Relaxed structures from a DFT study of Ti on B's site in BN (P63/mmc)

They can include metastable forms and reference structures, such as a clean host or a free molecule. Learned potentials proposed many of the starting structures, and made any amorphous part.

A periodic cell (B47N48Ti, charge +1), relaxed in r2SCAN+rVV10:
96
Lattice="3.7508 -6.4965 6.5286 -7.5016 0 6.5286 -5.001 -8.662 0" pbc="T T T"
N -3.747 -3.585 1.523
B -2.498 -2.889 1.544
N -2.519 -1.46 1.539
B -3.719 -9.436 1.613
B -2.442 -7.224 1.603
N -2.5 -5.776 1.598
N -5.011 -5.642 1.648
B -1.244 -5.053 1.599
B -3.732 -5.01 1.564
N -1.249 -3.613 1.585
B 0.003 -2.898 1.605
N 0 -1.45 1.616
B -1.276 -0.762 1.598
N -6.372 -8.002 1.704
N -3.632 -8.011 1.717
Ti -5.009 -7.202 2.605
N -5.001 -7.218 4.849
B -3.748 -12.274 4.895
N -5 -11.55 4.913
N -2.499 -11.55 4.895
B -7.51 -10.11 4.924
B -5.001 -10.116 4.948
B -2.492 -10.112 4.912
N -8.752 -9.384 4.905
N -1.249 -9.384 4.891
B -8.763 -7.943 4.918
B -1.239 -7.944 4.906
N -2.498 -7.218 4.947
N 0.002 -7.218 4.881
B -7.512 -5.769 4.943
B -2.491 -5.77 4.942
B 0.004 -5.776 4.889
N -6.253 -5.052 4.949
N -1.249 -5.052 4.906
N 1.251 -5.053 4.883
B -6.254 -3.599 4.913
B -3.751 -3.601 4.92
B -1.25 -3.609 4.909
N -5.001 -2.887 4.902
N -2.501 -2.887 4.911
B -5.005 -1.442 4.891
N -6.252 -9.385 4.957
N -3.75 -9.386 4.951
B -6.281 -7.956 4.981
B -3.722 -7.957 4.977
N -7.504 -7.217 4.953
B -5.002 -5.742 4.982
N -3.749 -5.052 4.95
B -3.814 -13.714 8.122
N -6.258 -12.27 8.142
N -3.76 -12.267 8.131
B -7.505 -11.553 8.149
B -5.015 -11.544 8.135
B -2.535 -11.494 8.099
N -9.978 -10.137 8.104
N -7.494 -10.112 8.14
N -5.006 -10.104 8.135
N -2.521 -10.067 8.07
B -8.736 -9.396 8.116
B -6.251 -9.383 8.145
B -3.77 -9.363 8.116
B -1.256 -9.37 8.072
N -8.715 -7.95 8.098
N -6.244 -7.94 8.138
N -3.758 -7.927 8.131
N -1.262 -7.935 8.096
B -7.482 -7.216 8.131
B -2.508 -7.213 8.129
B -0.015 -7.221 8.083
N -7.5 -5.774 8.145
N -2.516 -5.776 8.142
N -0.042 -5.778 8.086
B -1.277 -5.049 8.123
N -6.252 -3.616 8.149
B -4.993 -2.909 8.136
B -5.004 -7.213 8.158
N -5.005 -5.774 8.158
B -6.252 -5.055 8.159
B -3.757 -5.055 8.161
N -3.748 -3.619 8.152
B -7.505 -14.436 11.408
N -8.751 -13.715 11.393
N -6.252 -13.715 11.425
B -8.75 -12.275 11.408
B -6.255 -12.272 11.418
N -7.501 -11.549 11.406
N -5.002 -11.549 11.432
B -7.499 -10.107 11.404
B -5.002 -10.103 11.413
N -6.25 -9.384 11.398
N -3.75 -9.383 11.417
B -6.248 -7.941 11.399
B -3.751 -7.938 11.404
N -5 -7.218 11.398
N -2.5 -7.218 11.409
B -4.998 -5.774 11.402

A periodic cell (B47N48Ti, charge -1, atomic moments summing to 1.5 μB), relaxed in r2SCAN+rVV10:
96
Lattice="3.7508 -6.4965 6.5286 -7.5016 0 6.5286 -5.001 -8.662 0" pbc="T T T"
N -3.749 -3.587 1.466
B -2.506 -2.885 1.485
N -2.52 -1.459 1.47
B -2.472 -7.242 1.646
N -2.502 -5.776 1.633
B -1.258 -5.056 1.591
B -3.764 -5.026 1.606
N -1.252 -3.61 1.553
B -0.004 -2.881 1.595
N -0.002 -1.445 1.646
B -1.283 -0.728 1.63
B -3.718 -9.399 1.652
N -6.376 -8.005 1.809
N -3.63 -8.011 1.811
N -5.008 -5.645 1.762
Ti -5.002 -7.206 2.91
B -3.747 -12.276 4.9
N -4.998 -11.556 4.918
N -2.5 -11.552 4.885
B -7.499 -10.108 4.902
B -2.502 -10.109 4.9
N -8.75 -9.383 4.873
N -1.252 -9.382 4.858
B -8.755 -7.937 4.905
B -1.249 -7.937 4.884
N 0.003 -7.217 4.857
B 0.005 -5.775 4.885
N -1.242 -5.051 4.908
N 1.254 -5.055 4.882
B -6.255 -3.609 4.9
B -3.748 -3.611 4.902
B -1.247 -3.61 4.904
N -5.001 -2.888 4.874
N -2.498 -2.889 4.887
B -4.999 -1.444 4.863
B -5 -10.116 4.958
N -6.25 -9.396 4.97
N -3.751 -9.397 4.963
B -6.259 -7.944 4.991
B -3.743 -7.945 4.985
N -7.513 -7.211 4.971
N -2.49 -7.212 4.959
B -7.514 -5.769 4.959
B -5.001 -5.766 4.98
B -2.49 -5.77 4.952
N -6.266 -5.046 4.972
N -3.737 -5.047 4.969
N -5.001 -7.219 5.149
N -2.522 -10.071 8.046
B -1.257 -9.376 8.024
N -1.263 -7.934 8.037
B -0.012 -7.218 8.023
N -0.042 -5.775 8.039
N -6.256 -12.272 8.123
B -7.5 -11.553 8.119
B -4.999 -11.552 8.143
N -9.978 -10.138 8.064
N -7.493 -10.112 8.113
N -5.004 -10.104 8.131
B -8.741 -9.392 8.083
B -6.248 -9.386 8.127
B -3.761 -9.367 8.098
N -8.713 -7.948 8.068
N -6.241 -7.942 8.136
N -3.759 -7.927 8.125
B -7.486 -7.22 8.108
B -5.003 -7.212 8.143
B -2.507 -7.216 8.091
N -7.501 -5.775 8.131
N -2.517 -5.776 8.108
B -3.759 -5.056 8.132
B -1.271 -5.054 8.085
B -6.258 -5.05 8.14
N -6.252 -3.611 8.13
N -3.746 -3.62 8.12
B -4.993 -2.902 8.102
B -3.783 -13.734 8.173
N -3.758 -12.269 8.187
B -2.5 -11.515 8.16
N -5.009 -5.771 8.152
B -7.503 -14.437 11.405
N -8.75 -13.716 11.398
N -6.255 -13.713 11.41
B -8.753 -12.274 11.41
B -6.257 -12.27 11.415
N -7.505 -11.548 11.391
N -5.01 -11.544 11.434
B -7.506 -10.105 11.381
B -5.005 -10.102 11.4
N -6.254 -9.382 11.368
N -3.753 -9.381 11.397
B -6.25 -7.939 11.379
B -3.751 -7.939 11.388
N -5 -7.217 11.383
N -2.5 -7.219 11.386
B -4.997 -5.774 11.407

A periodic cell (B47N48Ti, charge -3), relaxed in r2SCAN+rVV10:
96
Lattice="3.7508 -6.4965 6.5286 -7.5016 0 6.5286 -5.001 -8.662 0" pbc="T T T"
B -3.806 -5.037 1.407
N -2.521 -5.776 1.536
B -1.289 -0.649 1.486
B -3.725 -9.397 1.588
N -3.656 -7.994 1.633
B -2.479 -7.235 1.563
B -1.274 -5.05 1.625
B -0.011 -2.862 1.648
N -0.008 -1.421 1.573
N -3.761 -3.597 1.663
N -1.258 -3.603 1.664
B -2.513 -2.875 1.705
N -2.517 -1.438 1.709
Ti -5.219 -7.111 2.296
B -6.291 -7.977 4.291
B -4.998 -5.731 4.267
N -4.979 -7.235 4.418
N -6.253 -9.406 4.711
B -3.745 -7.947 4.684
N -7.516 -7.212 4.692
N -6.261 -5.044 4.691
N -3.732 -5.042 4.67
B -7.494 -10.106 4.816
B -5.012 -10.111 4.8
N -8.752 -9.382 4.84
N -3.75 -9.386 4.804
B -8.752 -7.923 4.839
N -2.496 -7.22 4.811
B -7.496 -5.777 4.77
B -2.503 -5.764 4.791
B -6.254 -3.622 4.813
B -3.744 -3.617 4.798
N -4.998 -2.888 4.823
N -4.999 -11.552 4.896
B -1.244 -7.942 4.95
N -1.246 -5.054 4.905
B -1.243 -3.611 4.891
N -2.496 -2.891 4.889
B -5.004 -1.441 4.891
B -3.737 -12.279 5.037
B -2.506 -10.128 4.982
N -1.252 -9.384 5.01
N 0.003 -7.218 5.031
B 0.022 -5.761 5.022
N -2.511 -11.542 5.133
N 1.244 -5.045 5.144
B -1.237 -12.27 5.623
B 2.512 -5.788 5.635
N -2.661 -14.52 7.294
N -1.254 -12.1 7.298
B -3.779 -13.771 7.868
B -2.456 -11.513 7.891
N -3.704 -12.304 8.034
N -9.977 -10.136 8.137
B -8.738 -9.394 8.147
N -8.715 -7.948 8.113
N -6.231 -12.281 8.238
B -7.485 -11.562 8.229
B -4.962 -11.576 8.198
N -7.486 -10.119 8.193
N -4.986 -10.124 8.215
N -2.506 -10.085 8.163
B -6.236 -9.398 8.2
B -3.744 -9.383 8.224
B -1.255 -9.374 8.197
N -6.237 -7.95 8.193
B -7.484 -7.223 8.15
B -5.001 -7.215 8.235
B -0.012 -7.224 8.22
N -7.511 -5.776 8.179
N -5.01 -5.773 8.234
N -0.027 -5.786 8.174
B -6.263 -5.047 8.213
N -6.255 -3.604 8.207
N -3.738 -3.622 8.228
B -4.989 -2.904 8.195
N -3.757 -7.937 8.254
N -1.264 -7.936 8.257
B -2.506 -7.219 8.271
N -2.51 -5.779 8.284
B -3.755 -5.06 8.267
B -1.254 -5.064 8.251
N -4.997 -11.546 11.434
N -3.748 -9.387 11.445
N -6.248 -13.709 11.515
B -6.256 -12.263 11.538
B -4.997 -10.108 11.456
N -6.248 -9.385 11.473
N -2.497 -7.223 11.524
B -7.529 -14.417 11.619
B -7.495 -10.12 11.559
B -6.23 -7.938 11.569
B -3.756 -7.938 11.553
N -7.481 -11.538 11.669
N -4.995 -7.243 11.677
N -8.731 -13.724 11.796

A periodic cell (B47N48Ti, charge -3, atomic moments summing to 1.4 μB), relaxed in r2SCAN+rVV10:
96
Lattice="3.7508 -6.4965 6.5286 -7.5016 0 6.5286 -5.001 -8.662 0" pbc="T T T"
B -3.793 -5.043 1.397
N -2.51 -5.78 1.495
B -1.272 -0.653 1.496
B -3.735 -9.379 1.616
B -2.502 -7.24 1.579
B -1.27 -5.057 1.592
N -1.252 -3.609 1.641
B -0.006 -2.865 1.626
N -0.001 -1.433 1.56
N -3.693 -7.975 1.714
N -3.755 -3.601 1.686
B -2.506 -2.877 1.709
N -2.509 -1.442 1.724
Ti -5.342 -7.01 2.27
B -6.294 -7.983 4.267
N -4.992 -7.215 4.482
B -4.979 -5.759 4.585
N -6.254 -9.41 4.711
B -3.745 -7.946 4.682
N -7.515 -7.214 4.712
N -6.251 -5.051 4.732
B -7.492 -10.104 4.823
B -5.013 -10.111 4.782
N -8.753 -9.383 4.849
N -3.75 -9.384 4.774
B -8.753 -7.924 4.844
N -2.497 -7.221 4.838
B -7.505 -5.788 4.78
N -3.731 -5.046 4.823
B -6.25 -3.616 4.83
N -4.998 -11.555 4.882
B -2.506 -10.126 4.948
B -1.24 -7.943 4.944
B -2.49 -5.773 4.852
N -1.243 -5.055 4.914
B -3.743 -3.609 4.869
B -1.241 -3.61 4.896
N -4.998 -2.889 4.868
N -2.495 -2.891 4.907
B -5.004 -1.435 4.906
B -3.736 -12.283 5.019
N -1.25 -9.385 4.982
N 0.007 -7.22 5.021
B 0.026 -5.764 5.017
N -2.51 -11.541 5.103
N 1.246 -5.048 5.133
B -1.231 -12.269 5.575
B 2.511 -5.792 5.633
N -2.658 -14.544 7.274
N -1.247 -12.064 7.277
B -2.479 -11.484 7.786
B -3.755 -13.793 7.901
N -3.695 -12.3 7.99
N -9.982 -10.13 8.14
N -2.509 -10.077 8.131
B -8.741 -9.395 8.147
N -8.726 -7.952 8.109
B -7.492 -7.227 8.137
N -6.225 -12.284 8.225
B -7.482 -11.564 8.22
B -4.958 -11.579 8.169
N -7.485 -10.122 8.184
N -4.985 -10.127 8.191
B -6.238 -9.401 8.185
B -3.748 -9.379 8.208
B -1.248 -9.377 8.203
N -6.241 -7.953 8.185
B -5.004 -7.218 8.233
B -0.005 -7.229 8.243
N -7.505 -5.78 8.161
N -5.006 -5.777 8.229
N -0.022 -5.793 8.194
B -6.259 -5.052 8.204
N -6.251 -3.61 8.19
N -3.737 -3.621 8.221
B -4.991 -2.899 8.188
N -3.758 -7.937 8.256
N -1.262 -7.941 8.276
B -2.505 -7.221 8.28
N -2.506 -5.781 8.285
B -3.752 -5.06 8.264
B -1.245 -5.069 8.252
N -4.996 -11.547 11.409
B -4.996 -10.107 11.429
N -6.246 -9.386 11.444
N -3.744 -9.389 11.419
N -6.249 -13.709 11.502
B -6.257 -12.265 11.512
B -7.494 -10.12 11.525
B -6.227 -7.939 11.548
B -3.757 -7.937 11.537
N -2.498 -7.222 11.519
B -7.528 -14.417 11.61
N -7.481 -11.539 11.625
N -4.993 -7.242 11.651
N -8.731 -13.725 11.785

A periodic cell (B47N48Ti, charge -2, atomic moments summing to 0.8 μB), relaxed in r2SCAN+rVV10:
96
Lattice="3.7508 -6.4965 6.5286 -7.5016 0 6.5286 -5.001 -8.662 0" pbc="T T T"
N -3.753 -3.587 1.469
B -2.511 -2.883 1.48
B -1.266 -5.056 1.596
B -3.774 -5.027 1.648
N -1.257 -3.609 1.552
B -0.006 -2.88 1.596
B -1.283 -0.715 1.629
B -3.719 -9.4 1.677
B -2.482 -7.25 1.681
N -2.507 -5.779 1.662
N -0.004 -1.448 1.653
N -6.367 -7.998 1.801
N -5.017 -5.63 1.84
N -3.628 -8.024 1.875
Ti -5.002 -7.208 3.003
B -6.226 -7.927 4.788
B -3.749 -12.275 4.91
N -4.996 -11.561 4.934
N -2.501 -11.552 4.889
B -7.487 -10.104 4.9
B -2.513 -10.104 4.906
N -8.753 -9.385 4.858
N -6.251 -9.409 4.946
N -1.255 -9.381 4.864
B -8.746 -7.93 4.895
B -1.252 -7.932 4.9
N -7.525 -7.204 4.938
N 0.004 -7.217 4.862
B 0.007 -5.775 4.895
N -1.236 -5.052 4.927
N 1.256 -5.056 4.887
B -6.254 -3.618 4.908
B -3.743 -3.615 4.926
B -1.247 -3.611 4.92
N -5 -2.891 4.885
N -2.496 -2.892 4.905
B -4.994 -1.445 4.861
B -5.009 -10.115 4.957
N -3.754 -9.397 4.969
B -3.754 -7.929 4.997
N -2.482 -7.206 4.995
B -7.517 -5.777 4.952
B -4.993 -5.783 5.001
B -2.487 -5.768 4.985
N -6.268 -5.046 4.981
N -3.73 -5.045 5.011
N -5.001 -7.219 5.228
N -2.525 -10.067 8.045
B -1.26 -9.373 8.022
N 1.231 -7.953 7.982
N -1.264 -7.931 8.027
B -0.01 -7.215 8.012
N -0.04 -5.772 8.024
N -6.258 -12.271 8.12
B -7.501 -11.552 8.112
B -4.999 -11.55 8.141
N -9.98 -10.141 8.06
N -7.495 -10.112 8.101
N -5.005 -10.101 8.12
B -8.744 -9.392 8.076
B -6.25 -9.384 8.102
B -3.763 -9.363 8.085
N -8.718 -7.949 8.068
N -6.244 -7.941 8.118
N -3.762 -7.924 8.118
B -7.489 -7.222 8.088
B -5.007 -7.21 8.118
B -2.509 -7.215 8.082
N -7.508 -5.776 8.124
N -2.518 -5.774 8.107
B -6.264 -5.051 8.132
B -3.761 -5.058 8.127
B -1.269 -5.054 8.081
N -6.254 -3.612 8.13
N -3.748 -3.621 8.119
B -4.995 -2.902 8.098
B -3.773 -13.736 8.175
N -3.761 -12.264 8.2
B -2.502 -11.51 8.194
N -5.013 -5.769 8.15
B -7.502 -14.436 11.407
N -8.753 -13.715 11.401
N -6.26 -13.711 11.411
B -8.756 -12.273 11.413
B -6.261 -12.27 11.416
N -7.51 -11.546 11.391
N -5.017 -11.541 11.438
B -7.511 -10.102 11.383
B -5.007 -10.103 11.402
N -6.257 -9.38 11.369
N -3.756 -9.382 11.398
B -6.25 -7.938 11.379
B -3.748 -7.941 11.388
N -4.999 -7.219 11.381
N -2.501 -7.219 11.385
B -4.997 -5.776 11.411

A periodic cell (B47N48Ti, atomic moments summing to 0.8 μB), relaxed in r2SCAN+rVV10:
96
Lattice="3.7508 -6.4965 6.5286 -7.5016 0 6.5286 -5.001 -8.662 0" pbc="T T T"
N -3.748 -3.582 1.475
B -2.5 -2.886 1.498
N -2.518 -1.459 1.49
B -3.72 -9.425 1.64
B -2.472 -7.239 1.62
N -2.506 -5.778 1.604
B -1.256 -5.058 1.587
B -3.75 -5.016 1.565
N -1.252 -3.615 1.557
B -0.002 -2.894 1.596
N -0.001 -1.455 1.637
B -1.276 -0.744 1.618
N -5.015 -5.629 1.688
N -6.365 -8.008 1.763
N -3.638 -8.024 1.77
Ti -4.991 -7.165 2.8
B -3.749 -12.275 4.892
N -5.001 -11.552 4.912
N -2.5 -11.551 4.882
B -7.504 -10.107 4.903
B -5.002 -10.115 4.949
B -2.497 -10.112 4.902
N -8.751 -9.384 4.876
N -1.251 -9.384 4.867
B -8.759 -7.941 4.899
B -1.243 -7.943 4.893
N 0.001 -7.219 4.862
B 0.003 -5.776 4.882
N -1.249 -5.052 4.909
N 1.25 -5.054 4.874
B -6.254 -3.602 4.929
B -3.751 -3.602 4.932
B -1.25 -3.61 4.906
N -5.001 -2.889 4.903
N -2.501 -2.889 4.9
B -5.003 -1.442 4.874
N -6.251 -9.389 4.954
N -3.75 -9.389 4.963
B -3.727 -7.952 5.027
B -6.269 -7.949 4.988
N -7.507 -7.215 4.958
N -4.997 -7.214 5.043
N -2.494 -7.215 4.969
B -7.513 -5.773 4.965
B -2.49 -5.772 4.969
N -6.254 -5.051 5.01
N -3.748 -5.052 5.007
B -5.001 -5.745 5.094
N -2.524 -10.061 8.048
B -1.256 -9.369 8.034
B -0.008 -7.217 8.043
B -3.783 -13.725 8.148
N -6.255 -12.271 8.13
B -7.5 -11.552 8.132
B -5.005 -11.546 8.137
B -2.522 -11.497 8.118
N -9.978 -10.145 8.081
N -7.496 -10.112 8.122
N -5.005 -10.101 8.128
B -8.743 -9.395 8.099
B -6.252 -9.386 8.132
B -3.767 -9.361 8.101
N -8.72 -7.95 8.085
N -6.244 -7.942 8.133
N -3.76 -7.923 8.12
N -1.26 -7.931 8.05
B -7.488 -7.221 8.119
B -5.005 -7.212 8.149
B -2.505 -7.214 8.103
N -7.504 -5.778 8.135
N -5.008 -5.773 8.148
N -2.512 -5.776 8.12
N -0.035 -5.775 8.058
B -6.259 -5.054 8.147
B -3.755 -5.057 8.145
B -1.267 -5.051 8.102
N -6.252 -3.617 8.135
N -3.744 -3.622 8.133
B -4.992 -2.911 8.117
N -3.759 -12.264 8.158
B -7.506 -14.437 11.399
N -8.753 -13.716 11.387
N -6.253 -13.716 11.406
B -8.752 -12.276 11.4
B -6.255 -12.273 11.407
N -7.502 -11.551 11.387
N -5.003 -11.549 11.431
B -7.502 -10.108 11.383
B -5.003 -10.105 11.404
N -6.252 -9.385 11.374
N -3.751 -9.384 11.408
B -6.249 -7.941 11.381
B -3.751 -7.939 11.392
N -5.001 -7.219 11.381
N -2.5 -7.219 11.39
B -5 -5.775 11.398

A periodic cell (B47N48Ti, charge -2, atomic moments summing to 0.8 μB), relaxed in r2SCAN+rVV10:
96
Lattice="3.7508 -6.4965 6.5286 -7.5016 0 6.5286 -5.001 -8.662 0" pbc="T T T"
N -3.627 -7.988 1.47
B -3.708 -9.376 1.603
B -2.465 -7.23 1.603
N -2.488 -5.763 1.596
B -3.761 -5.017 1.586
N 0.01 -1.433 1.595
B -1.273 -0.71 1.591
B -1.248 -5.045 1.654
N -1.241 -3.599 1.693
B 0.008 -2.868 1.653
N -3.738 -3.579 1.792
B -2.497 -2.876 1.767
N -2.508 -1.448 1.775
B -3.76 -12.277 4.818
N -2.525 -11.556 4.823
N 1.234 -5.062 4.795
N -5.018 -11.559 4.862
B -7.514 -10.118 4.915
B -5.01 -10.117 4.883
B -2.51 -10.134 4.868
N -8.762 -9.399 4.9
N -6.262 -9.397 4.909
N -3.762 -9.396 4.887
N -1.255 -9.401 4.899
B -6.256 -7.954 4.893
B -3.755 -7.957 4.893
B -1.25 -7.964 4.907
B -8.762 -7.949 4.858
N -7.504 -7.235 4.887
N -5.005 -7.235 4.908
N -2.504 -7.235 4.915
N -0.002 -7.235 4.891
B -7.502 -5.793 4.876
B -5.002 -5.796 4.906
B -2.503 -5.794 4.915
B 0.002 -5.787 4.868
N -6.251 -5.075 4.908
N -3.753 -5.071 4.927
N -1.258 -5.067 4.905
B -6.253 -3.634 4.898
B -3.757 -3.629 4.928
B -1.259 -3.623 4.899
N -5.005 -2.911 4.922
N -2.51 -2.901 4.931
B -5.014 -1.466 4.873
Ti -1.218 -13.748 6.763
N -2.62 -14.492 7.9
N -1.244 -12.116 7.871
B -3.77 -13.726 8.086
N -3.747 -12.26 8.084
B -2.479 -11.508 8.084
N -6.244 -12.263 8.182
B -7.488 -11.544 8.199
B -4.984 -11.545 8.161
N -9.968 -10.123 8.236
N -7.481 -10.101 8.199
N -4.991 -10.095 8.191
B -8.73 -9.38 8.227
B -6.236 -9.377 8.195
B -3.746 -9.36 8.228
N -8.701 -7.935 8.239
N -6.229 -7.932 8.188
N -3.747 -7.919 8.204
B -7.475 -7.21 8.206
B -4.99 -7.201 8.182
B -2.495 -7.204 8.222
N -7.49 -5.765 8.183
N -4.998 -5.762 8.157
N -2.505 -5.765 8.183
N -0.03 -5.767 8.249
B -6.247 -5.039 8.178
B -3.747 -5.045 8.184
B -1.259 -5.044 8.214
N -6.24 -3.6 8.182
N -3.735 -3.608 8.179
B -4.98 -2.889 8.213
N -2.509 -10.065 8.273
B -1.246 -9.367 8.287
N -1.252 -7.924 8.271
B -0.001 -7.208 8.274
N -8.759 -13.735 11.068
B -7.516 -14.461 11.309
N -6.245 -13.724 11.314
B -6.252 -12.279 11.333
N -7.486 -11.557 11.334
B -3.755 -7.976 11.328
N -5.002 -7.26 11.302
N -2.507 -7.262 11.31
B -4.995 -5.798 11.299
N -4.994 -11.566 11.377
B -7.501 -10.136 11.393
B -5.003 -10.127 11.394
N -6.25 -9.404 11.403
N -3.751 -9.416 11.396
B -6.248 -7.963 11.383
B -8.753 -12.317 11.474

A periodic cell (B47N48Ti, charge -2, atomic moments summing to 0.8 μB), relaxed in r2SCAN+rVV10:
96
Lattice="3.7508 -6.4965 6.5286 -7.5016 0 6.5286 -5.001 -8.662 0" pbc="T T T"
B -3.737 -5.027 1.619
N 0.022 -1.46 1.647
B -1.266 -0.749 1.607
B -3.701 -9.394 1.732
B -2.47 -7.26 1.743
N -2.479 -5.79 1.66
B -1.235 -5.072 1.666
N -1.225 -3.626 1.694
B 0.024 -2.894 1.657
N -3.654 -7.999 1.829
N -3.723 -3.596 1.813
B -2.48 -2.901 1.788
N -2.497 -1.478 1.796
B -3.766 -12.268 4.827
N -2.521 -11.543 4.807
B -8.761 -7.93 4.839
N -7.497 -7.217 4.848
B -7.501 -5.778 4.839
N 1.23 -5.047 4.807
N -5.017 -11.546 4.88
B -7.518 -10.101 4.912
B -5.013 -10.103 4.893
B -2.512 -10.109 4.873
N -8.76 -9.385 4.903
N -6.26 -9.384 4.904
N -3.761 -9.383 4.905
N -1.257 -9.388 4.896
B -6.255 -7.939 4.876
B -3.756 -7.941 4.895
B -1.251 -7.946 4.914
N -5.003 -7.223 4.907
N -2.503 -7.222 4.928
N -0.005 -7.22 4.9
B -5.004 -5.783 4.895
B -2.507 -5.78 4.922
B -0.006 -5.773 4.879
N -6.249 -5.06 4.878
N -3.754 -5.058 4.921
N -1.26 -5.053 4.914
B -6.255 -3.618 4.865
B -3.759 -3.615 4.914
B -1.262 -3.609 4.909
N -5.004 -2.901 4.891
N -2.51 -2.888 4.93
B -5.021 -1.45 4.865
Ti -1.102 -13.802 6.903
N -2.617 -14.546 7.86
N -1.215 -12.115 7.86
B -3.752 -13.759 8.063
N -3.725 -12.288 8.06
B -4.966 -11.573 8.14
B -2.465 -11.529 8.065
N -6.227 -12.288 8.167
B -7.471 -11.569 8.167
N -9.956 -10.147 8.233
N -7.468 -10.126 8.167
N -4.976 -10.122 8.164
B -8.718 -9.404 8.215
B -6.221 -9.403 8.164
B -3.734 -9.384 8.216
N -8.694 -7.96 8.242
N -6.217 -7.958 8.158
N -3.736 -7.944 8.206
B -7.464 -7.237 8.185
B -4.977 -7.226 8.173
B -2.483 -7.229 8.246
N -7.477 -5.791 8.176
N -4.982 -5.786 8.157
N -2.491 -5.791 8.21
N -0.013 -5.792 8.249
B -6.232 -5.067 8.166
B -3.729 -5.071 8.186
B -1.243 -5.071 8.229
N -6.225 -3.627 8.17
N -3.72 -3.632 8.16
B -4.967 -2.912 8.18
N -2.495 -10.088 8.257
B -1.232 -9.387 8.296
N -1.239 -7.947 8.284
B 0.013 -7.233 8.287
N -8.764 -13.714 11.182
N -6.229 -13.702 11.327
B -8.762 -12.28 11.319
B -6.243 -12.281 11.311
N -7.497 -11.547 11.32
N -4.994 -11.549 11.335
B -3.743 -7.953 11.331
N -2.506 -7.255 11.341
N -5.006 -7.233 11.329
B -5.003 -5.771 11.318
B -7.503 -10.118 11.386
B -5.003 -10.112 11.362
N -6.255 -9.388 11.391
N -3.754 -9.399 11.359
B -6.247 -7.943 11.391
B -7.505 -14.439 11.608

A periodic cell (B47N48Ti, charge -2, atomic moments summing to 2.1 μB), relaxed in r2SCAN+rVV10:
96
Lattice="3.7508 -6.4965 6.5286 -7.5016 0 6.5286 -5.001 -8.662 0" pbc="T T T"
B -1.253 -0.729 1.626
N -2.483 -5.796 1.681
B -1.241 -5.072 1.67
B -3.751 -5.038 1.657
N -1.233 -3.626 1.695
B 0.018 -2.893 1.68
N 0.024 -1.464 1.697
B -3.703 -9.395 1.812
B -2.472 -7.267 1.797
N -3.726 -3.595 1.798
B -2.485 -2.893 1.772
N -2.497 -1.468 1.773
N -3.651 -8.007 1.924
B -3.768 -12.268 4.831
N -2.528 -11.542 4.805
B -8.754 -7.934 4.834
N 1.227 -5.048 4.815
N -5.02 -11.546 4.882
B -7.513 -10.103 4.9
B -5.012 -10.104 4.893
B -2.514 -10.114 4.871
N -8.76 -9.383 4.883
N -6.262 -9.383 4.899
N -3.763 -9.385 4.911
N -1.257 -9.389 4.899
B -6.252 -7.94 4.876
B -3.757 -7.944 4.889
B -1.252 -7.948 4.917
N -7.5 -7.218 4.86
N -5.005 -7.221 4.91
N -2.504 -7.223 4.931
N -0.005 -7.222 4.904
B -7.501 -5.777 4.857
B -5.003 -5.783 4.898
B -2.506 -5.782 4.923
B -0.005 -5.773 4.883
N -6.251 -5.059 4.894
N -3.754 -5.058 4.925
N -1.261 -5.053 4.916
B -6.254 -3.618 4.888
B -3.758 -3.615 4.919
B -1.262 -3.61 4.908
N -5.005 -2.896 4.911
N -2.512 -2.887 4.925
B -5.013 -1.451 4.874
Ti -1.007 -13.804 6.884
N -2.576 -14.526 7.879
N -1.222 -12.148 7.945
B -3.728 -13.756 8.033
N -6.23 -12.287 8.139
N -3.729 -12.284 8.052
B -4.966 -11.573 8.123
B -2.464 -11.54 8.072
N -4.988 -5.786 8.142
N -3.723 -3.634 8.144
B -7.474 -11.57 8.153
N -7.471 -10.127 8.161
N -4.98 -10.12 8.156
N -2.499 -10.09 8.243
B -8.721 -9.407 8.227
B -6.224 -9.402 8.156
B -3.735 -9.384 8.197
N -6.22 -7.956 8.152
N -3.738 -7.942 8.184
B -7.469 -7.237 8.186
B -4.981 -7.226 8.157
B -2.485 -7.226 8.203
N -7.481 -5.792 8.175
N -2.491 -5.787 8.165
N -0.005 -5.789 8.198
B -6.238 -5.063 8.166
B -3.735 -5.071 8.155
B -1.237 -5.07 8.175
N -6.229 -3.626 8.184
B -4.97 -2.913 8.194
N -9.958 -10.15 8.256
B -1.236 -9.389 8.276
N -8.696 -7.963 8.253
N -1.243 -7.946 8.253
B 0.013 -7.229 8.251
N -8.761 -13.723 11.155
B -7.502 -14.441 11.344
N -6.235 -13.703 11.297
B -6.248 -12.267 11.316
N -7.498 -11.549 11.329
N -5.008 -7.232 11.342
N -2.506 -7.245 11.339
B -8.771 -12.283 11.378
N -4.996 -11.548 11.364
B -7.505 -10.117 11.393
B -5.004 -10.109 11.39
N -6.255 -9.39 11.406
N -3.753 -9.395 11.396
B -3.757 -7.952 11.353
B -6.251 -7.944 11.402
B -5.007 -5.769 11.353
